Relaxed structures: BaCaZnS3

One point defect at a time was put into BaCaZnS3: Zn vacancy; Ca-on-Ba antisite; S interstitial. The perfect cell has 36 atoms. Its lattice was held, and the atoms relaxed.

A neutral Zn vacancy in BaCaZnS3 (Cmcm), 36-atom cell, spin-polarized, relaxed in r2SCAN:
{"group": "Amm2", "cell": {"a": 10.604, "b": 12.239, "c": 13.658}, "sites": [["Ba", "2a", 0, 0, 0.5857], ["Ba", "2b", 0.5, 0, 0.0699], ["Ba", "4d", 0, 0.1661, 0.0881], ["Ba", "4e", 0.5, 0.1681, 0.5808], ["Ca", "4c", 0.2515, 0, 0.3323], ["Ca", "8f", 0.2551, 0.1677, 0.8346], ["S", "2a", 0, 0, 0.2695], ["S", "2b", 0.5, 0, 0.3992], ["S", "4c", 0.1775, 0, 0.9656], ["S", "4c", 0.3288, 0, 0.6997], ["S", "4d", 0, 0.1661, 0.769], ["S", "4e", 0.5, 0.1784, 0.8983], ["S", "8f", 0.1766, 0.1659, 0.4673], ["S", "8f", 0.3224, 0.1648, 0.1992], ["Zn", "2a", 0, 0, 0.8685], ["Zn", "4d", 0, 0.1668, 0.3686], ["Zn", "4e", 0.5, 0.1638, 0.2994]]}

A neutral Zn vacancy in BaCaZnS3 (Cmcm), 36-atom cell, spin-polarized, relaxed in PBEsol (doubtful):
{"group": "Amm2", "cell": {"a": 10.465, "b": 12.086, "c": 13.442}, "sites": [["Ba", "2a", 0, 0, 0.5919], ["Ba", "2b", 0.5, 0, 0.0689], ["Ba", "4d", 0, 0.1667, 0.0877], ["Ba", "4e", 0.5, 0.1625, 0.5861], ["Ca", "4c", 0.2508, 0, 0.334], ["Ca", "8f", 0.2566, 0.164, 0.8315], ["S", "2a", 0, 0, 0.268], ["S", "2b", 0.5, 0, 0.4012], ["S", "4c", 0.1788, 0, 0.9678], ["S", "4c", 0.3025, 0, 0.6883], ["S", "4d", 0, 0.1679, 0.7697], ["S", "4e", 0.5, 0.1809, 0.9028], ["S", "8f", 0.1782, 0.1675, 0.468], ["S", "8f", 0.3221, 0.1643, 0.198], ["Zn", "2a", 0, 0, 0.868], ["Zn", "4d", 0, 0.1665, 0.3688], ["Zn", "4e", 0.5, 0.1635, 0.3013]]}

A neutral Zn vacancy in BaCaZnS3 (Cmcm), 36-atom cell, spin-polarized, relaxed in r2SCAN+D3(BJ)-ATM:
{"group": "Amm2", "cell": {"a": 10.516, "b": 12.193, "c": 13.58}, "sites": [["Ba", "2a", 0, 0, 0.587], ["Ba", "2b", 0.5, 0, 0.0687], ["Ba", "4d", 0, 0.1661, 0.089], ["Ba", "4e", 0.5, 0.1677, 0.5803], ["Ca", "4c", 0.2513, 0, 0.3326], ["Ca", "8f", 0.2551, 0.1673, 0.8341], ["S", "2a", 0, 0, 0.2699], ["S", "2b", 0.5, 0, 0.3989], ["S", "4c", 0.1789, 0, 0.9667], ["S", "4c", 0.3272, 0, 0.6984], ["S", "4d", 0, 0.1661, 0.7693], ["S", "4e", 0.5, 0.1783, 0.8978], ["S", "8f", 0.1779, 0.1661, 0.4683], ["S", "8f", 0.3209, 0.1646, 0.1983], ["Zn", "2a", 0, 0, 0.8692], ["Zn", "4d", 0, 0.1669, 0.3694], ["Zn", "4e", 0.5, 0.1638, 0.2986]]}

A neutral Ca-on-Ba antisite in BaCaZnS3 (Cmcm), 36-atom cell, relaxed in r2SCAN:
{"group": "Amm2", "cell": {"a": 10.604, "b": 12.239, "c": 13.658}, "sites": [["Ba", "2a", 0, 0, 0.5858], ["Ba", "4d", 0, 0.1656, 0.0844], ["Ba", "4e", 0.5, 0.1689, 0.5796], ["Ca", "2b", 0.5, 0, 0.1023], ["Ca", "4c", 0.2503, 0, 0.3334], ["Ca", "8f", 0.2511, 0.1666, 0.8323], ["S", "2a", 0, 0, 0.267], ["S", "2b", 0.5, 0, 0.4011], ["S", "4c", 0.1761, 0, 0.9634], ["S", "4c", 0.324, 0, 0.7005], ["S", "4d", 0, 0.1679, 0.7658], ["S", "4e", 0.5, 0.1633, 0.9028], ["S", "8f", 0.1769, 0.167, 0.4646], ["S", "8f", 0.329, 0.1605, 0.1979], ["Zn", "2a", 0, 0, 0.8658], ["Zn", "2b", 0.5, 0, 0.8012], ["Zn", "4d", 0, 0.1667, 0.3663], ["Zn", "4e", 0.5, 0.1677, 0.3026]]}

A neutral Ca-on-Ba antisite in BaCaZnS3 (Cmcm), 36-atom cell, relaxed in PBEsol:
{"group": "Amm2", "cell": {"a": 10.465, "b": 12.086, "c": 13.442}, "sites": [["Ba", "2a", 0, 0, 0.5853], ["Ba", "4d", 0, 0.1656, 0.0839], ["Ba", "4e", 0.5, 0.1689, 0.5802], ["Ca", "2b", 0.5, 0, 0.1005], ["Ca", "4c", 0.2504, 0, 0.3334], ["Ca", "8f", 0.2511, 0.1668, 0.8322], ["S", "2a", 0, 0, 0.2655], ["S", "2b", 0.5, 0, 0.4028], ["S", "4c", 0.1774, 0, 0.9651], ["S", "4c", 0.3229, 0, 0.6988], ["S", "4d", 0, 0.1678, 0.7644], ["S", "4e", 0.5, 0.1628, 0.9047], ["S", "8f", 0.1779, 0.167, 0.4663], ["S", "8f", 0.328, 0.1607, 0.1964], ["Zn", "2a", 0, 0, 0.8653], ["Zn", "2b", 0.5, 0, 0.8014], ["Zn", "4d", 0, 0.1667, 0.3658], ["Zn", "4e", 0.5, 0.1677, 0.3034]]}

A neutral Ca-on-Ba antisite in BaCaZnS3 (Cmcm), 36-atom cell, relaxed in r2SCAN+D3(BJ)-ATM:
{"group": "Amm2", "cell": {"a": 10.516, "b": 12.193, "c": 13.58}, "sites": [["Ba", "2a", 0, 0, 0.5869], ["Ba", "4d", 0, 0.1656, 0.0855], ["Ba", "4e", 0.5, 0.1686, 0.5789], ["Ca", "2b", 0.5, 0, 0.0975], ["Ca", "4c", 0.2504, 0, 0.3331], ["Ca", "8f", 0.2512, 0.1668, 0.8324], ["S", "2a", 0, 0, 0.2674], ["S", "2b", 0.5, 0, 0.4008], ["S", "4c", 0.1777, 0, 0.9648], ["S", "4c", 0.3227, 0, 0.6997], ["S", "4d", 0, 0.1678, 0.7665], ["S", "4e", 0.5, 0.1627, 0.9032], ["S", "8f", 0.1784, 0.1669, 0.4657], ["S", "8f", 0.3277, 0.1606, 0.1967], ["Zn", "2a", 0, 0, 0.8669], ["Zn", "2b", 0.5, 0, 0.8007], ["Zn", "4d", 0, 0.1666, 0.3673], ["Zn", "4e", 0.5, 0.1672, 0.3014]]}

A neutral S interstitial in BaCaZnS3 (Cmcm), 36-atom cell, relaxed in r2SCAN:
37
Lattice="6.1195 -6.8291 0 -6.1195 -6.8291 0 0 0 -10.6035" pbc="T T T"
Ca -2.04 -6.769 -10.583
S -4.071 -4.982 -9.887
S -0.009 -4.982 -9.887
S 4.08 -5.024 -9.835
Ba 0.027 -10.078 -8.249
Ba 2.012 -3.249 -8.249
Zn 4.08 -6.462 -8.069
S 2.023 -7.719 -7.985
Zn -4.094 -6.278 -7.974
Zn 0.014 -6.278 -7.974
S 0.017 -0.89 -7.985
S -2.04 -7.579 -7.945
Ba -2.04 -3.361 -7.904
S -4.133 -4.958 -6.099
S 0.053 -4.958 -6.099
S -2.04 -10.333 -6.036
S 4.08 -5.545 -5.969
Ca -5.97 -6.935 -5.263
Ca 1.891 -6.935 -5.263
Ca -2.04 -6.734 -5.269
S 4.08 -8.652 -4.514
S -4.053 -8.542 -4.362
S -0.027 -8.542 -4.362
Ba -2.04 -10.228 -2.666
Zn 4.08 -7.26 -2.672
S -0.017 -12.708 -2.643
Ba 2.027 -10.244 -2.589
S 2.057 -5.879 -2.643
S -2.04 -5.843 -2.603
Ba 0.013 -3.415 -2.589
Zn -4.082 -7.191 -2.549
Zn 0.002 -7.191 -2.549
S 4.08 -8.592 -0.774
S -4.065 -8.597 -0.707
S -0.014 -8.597 -0.707
Ca 0.003 -13.632 -0.017
Ca 2.037 -6.803 -0.017

A neutral S interstitial in BaCaZnS3 (Cmcm), 36-atom cell, relaxed in PBEsol:
37
Lattice="6.0429 -6.7211 0 -6.0429 -6.7211 0 0 0 -10.4655" pbc="T T T"
Ca -2.014 -6.662 -10.444
S -4.022 -4.876 -9.773
S -0.006 -4.876 -9.773
S 4.029 -4.907 -9.744
Ba 0.015 -9.942 -8.091
Ba 1.999 -3.221 -8.091
Zn 4.029 -6.369 -8.007
S 1.994 -7.623 -7.895
Zn -4.045 -6.191 -7.879
Zn 0.016 -6.191 -7.879
S 0.02 -0.902 -7.895
S -2.014 -7.487 -7.837
Ba -2.014 -3.313 -7.832
S -4.083 -4.858 -6.018
S 0.055 -4.858 -6.018
S -2.014 -10.151 -5.871
S 4.029 -5.475 -5.915
Ca -5.89 -6.839 -5.201
Ca 1.862 -6.839 -5.201
Ca -2.014 -6.609 -5.199
S 4.029 -8.544 -4.465
S -3.985 -8.43 -4.313
S -0.043 -8.43 -4.313
S -0.019 -12.485 -2.624
Ba -2.014 -10.059 -2.583
Zn 4.029 -7.137 -2.643
S 2.034 -5.763 -2.624
S -2.014 -5.721 -2.566
Ba 1.998 -10.071 -2.547
Zn -4.029 -7.063 -2.515
Zn 0 -7.063 -2.515
Ba 0.016 -3.35 -2.547
S 4.029 -8.47 -0.751
S -4.017 -8.476 -0.684
S -0.012 -8.476 -0.684
Ca 0.007 -13.409 -0.028
Ca 2.008 -6.687 -0.028

A neutral S interstitial in BaCaZnS3 (Cmcm), 36-atom cell, relaxed in r2SCAN+D3(BJ)-ATM:
37
Lattice="6.0967 -6.79 0 -6.0967 -6.79 0 0 0 -10.5162" pbc="T T T"
Ca -2.032 -6.728 -10.495
S 4.064 -4.975 -9.779
S -4.057 -4.938 -9.818
S -0.007 -4.938 -9.818
Ba 0.024 -10.021 -8.157
Ba 2.009 -3.232 -8.157
Zn 4.064 -6.422 -8.024
S 2.013 -7.674 -7.925
S -2.032 -7.534 -7.876
Zn -4.079 -6.235 -7.909
Zn 0.014 -6.235 -7.909
S 0.019 -0.884 -7.925
Ba -2.032 -3.329 -7.847
S -4.121 -4.915 -6.035
S 0.056 -4.915 -6.035
S -2.032 -10.277 -5.944
S 4.064 -5.523 -5.928
Ca -5.948 -6.902 -5.225
Ca 1.883 -6.902 -5.225
Ca -2.032 -6.689 -5.223
S 4.064 -8.622 -4.493
S -4.034 -8.504 -4.337
S -0.03 -8.504 -4.337
Zn 4.064 -7.228 -2.656
S -0.021 -12.636 -2.63
Ba -2.032 -10.176 -2.615
Ba 2.017 -10.194 -2.572
S -2.032 -5.807 -2.582
S 2.053 -5.846 -2.63
Ba 0.015 -3.404 -2.572
Zn -4.067 -7.152 -2.529
Zn 0.002 -7.152 -2.529
S 4.064 -8.553 -0.755
S -4.051 -8.554 -0.689
S -0.013 -8.554 -0.689
Ca 0.004 -13.55 -0.023
Ca 2.028 -6.76 -0.023
